Triclinic PbHg2MgTe3S from first principles

PbHg2MgTe3S was derived from CdHg2ZnTe4 (I-4; itself made from HgTe by substitution) by replacing Zn by Mg, then replacing Cd by Pb, then replacing 25% of the Te by S in an ordered pattern.

Our DFT code relaxed the cell in PBEsol, with our DFT code's soft PAW datasets, plane waves to 420 eV, Gaussian smearing of 0.02 eV. That geometry also served for the hybrid HSE06 (VASP). A copy was also relaxed with the machine-learned potential PET-MAD-S 1.6.

Computing times, on virtual CPUs of a shared AMD EPYC server
Method | k-points | One run
PBEsol (our DFT code) | 6×6×6 | 2.8 min on 1 CPU
r2SCAN (our DFT code) | 6×6×6 | 90 s on 2 CPUs
HSE06 (VASP) | 3×3×3 | not given
PET-MAD-S 1.6 | n/a | under 1 s on 1 CPU
One run is the wall time to compute the 8-atom cell from scratch, at fixed geometry with those k-points, plus any analysis of its bands, orbitals and charges, which differs between methods.

An atom moved by 0.8 Å as the cell relaxed, so its bonds may not be those that it was built with. Spin-orbit coupling is left out of the properties listed below, though the crystal holds Hg, Pb and Te. The formation energy's elemental references include the S8 molecule.

The crystal is triclinic, P1 (No. 1), with a = 6.067 Å, b = 6.321 Å, c = 7.390 Å, α = 108.0°, β = 108.5°, γ = 91.9°. Its sites are Mg (0.757, 0.197, 0.497); Pb (0.569, 0.573, 0.954); S (0.920, 0.919, 0.293); Te (0.050, 0.604, 0.763), (0.407, 0.384, 0.244), (0.579, 0.069, 0.755); Hg (0.020, 0.056, 0.022), (0.198, 0.698, 0.472).

At 0 K, PBEsol finds no imaginary vibration at the zone centre.

Property | Method and value
Band gap (eV) | PBEsol gives 0.86, HSE06 gives 1.50
Formation energy (eV/atom) | PBEsol gives −0.339, PET-MAD-S 1.6 gives −0.475
Volume per atom (Å³) | PBEsol gives 31.60, PET-MAD-S 1.6 gives 33.67
Bulk modulus (GPa) | PBEsol gives 21, PET-MAD-S 1.6 gives 23

In PBEsol the gap is indirect; the valence edge is mainly Te p and S p. The hybrid DD-RSH-CAM in our DFT code has no result, as it needs a permittivity, and no sound one was reached.